Relaxed structures: Hf3Zr2C4N

In Hf3Zr2C4N, every C atom was replaced by B, O or Si. Each began in the structure of Hf3Zr2C4N, and the atoms and the lattice relaxed within its symmetry.

Hf3Zr2B4N (R3m), held on the lattice of Hf3Zr2C4N, relaxed in PBEsol (Quantum ESPRESSO):
{"group": "R3m", "cell": {"a": 3.265, "c": 39.899}, "sites": [["B", "3a", 0, 0, 0.1012], ["B", "3a", 0, 0, 0.2988], ["B", "3a", 0, 0, 0.501], ["B", "3a", 0, 0, 0.6999], ["Hf", "3a", 0, 0, 0.202], ["Hf", "3a", 0, 0, 0.4007], ["Hf", "3a", 0, 0, 0.8019], ["N", "3a", 0, 0, 0.899], ["Zr", "3a", 0, 0, 0.597], ["Zr", "3a", 0, 0, 0.9986]]}
